Relaxed structures: Pd3Co5Si8

A uniaxial stress strained Pd3Co5Si8 along [100]. Positive strain is tensile. Indices refer to the conventional cell of the ordered crystal (Cm). The atoms and the rest of the lattice relaxed, so that the only stress is the imposed one.

Pd3Co5Si8 (Cm), +1% uniaxial strain along [100], relaxed in PBE:
{"group": "Cm", "cell": {"a": 12.05, "b": 6.511, "c": 5.311, "beta": 90.69}, "sites": [["Co", "2a", 0.0242, 0.5, 0.0001], ["Co", "2a", 0.4719, 0.5, 0.49], ["Co", "2a", 0.4782, 0, 0.4981], ["Co", "4b", 0.2777, 0.2313, 0.5049], ["Pd", "2a", 0.0222, 0, 0.9942], ["Pd", "4b", 0.2232, 0.2529, 0.0041], ["Si", "2a", 0.1551, 0, 0.3421], ["Si", "2a", 0.1623, 0.5, 0.335], ["Si", "2a", 0.3343, 0.5, 0.7696], ["Si", "2a", 0.3507, 0, 0.8096], ["Si", "4b", 0.0861, 0.2544, 0.6691], ["Si", "4b", 0.4135, 0.2366, 0.2025]]}

Pd3Co5Si8 (Cm), +2% uniaxial strain along [100], relaxed in PBE:
{"group": "Cm", "cell": {"a": 12.169, "b": 6.469, "c": 5.31, "beta": 90.72}, "sites": [["Co", "2a", 0.0237, 0.5, 0.0001], ["Co", "2a", 0.4724, 0.5, 0.491], ["Co", "2a", 0.4783, 0, 0.4979], ["Co", "4b", 0.2773, 0.233, 0.5041], ["Pd", "2a", 0.0225, 0, 0.9953], ["Pd", "4b", 0.2235, 0.2519, 0.0034], ["Si", "2a", 0.155, 0, 0.3426], ["Si", "2a", 0.1612, 0.5, 0.3332], ["Si", "2a", 0.3358, 0.5, 0.7719], ["Si", "2a", 0.3512, 0, 0.8078], ["Si", "4b", 0.0866, 0.2548, 0.6702], ["Si", "4b", 0.4126, 0.2371, 0.2024]]}

Pd3Co5Si8 (Cm), +3% uniaxial strain along [100], relaxed in PBE:
{"group": "Cm", "cell": {"a": 12.288, "b": 6.427, "c": 5.308, "beta": 90.77}, "sites": [["Co", "2a", 0.0231, 0.5, 0.0001], ["Co", "2a", 0.4729, 0.5, 0.492], ["Co", "2a", 0.4784, 0, 0.4978], ["Co", "4b", 0.277, 0.2347, 0.5033], ["Pd", "2a", 0.0228, 0, 0.9963], ["Pd", "4b", 0.2237, 0.2511, 0.0027], ["Si", "2a", 0.155, 0, 0.343], ["Si", "2a", 0.1601, 0.5, 0.3314], ["Si", "2a", 0.3372, 0.5, 0.774], ["Si", "2a", 0.3515, 0, 0.8059], ["Si", "4b", 0.087, 0.2553, 0.6713], ["Si", "4b", 0.4118, 0.2377, 0.2024]]}

Pd3Co5Si8 (Cm), +3% uniaxial strain along [100], other dimensions held, relaxed in PBE:
{"group": "Cm", "cell": {"a": 12.288, "b": 6.554, "c": 5.314, "beta": 90.67}, "sites": [["Co", "2a", 0.0227, 0.5, 0.001], ["Co", "2a", 0.4733, 0.5, 0.4917], ["Co", "2a", 0.4794, 0, 0.499], ["Co", "4b", 0.2768, 0.232, 0.5036], ["Pd", "2a", 0.0217, 0, 0.9961], ["Pd", "4b", 0.224, 0.2522, 0.0027], ["Si", "2a", 0.1551, 0, 0.3419], ["Si", "2a", 0.1615, 0.5, 0.3327], ["Si", "2a", 0.335, 0.5, 0.7686], ["Si", "2a", 0.3509, 0, 0.8075], ["Si", "4b", 0.0863, 0.2546, 0.6709], ["Si", "4b", 0.413, 0.2369, 0.2034]]}
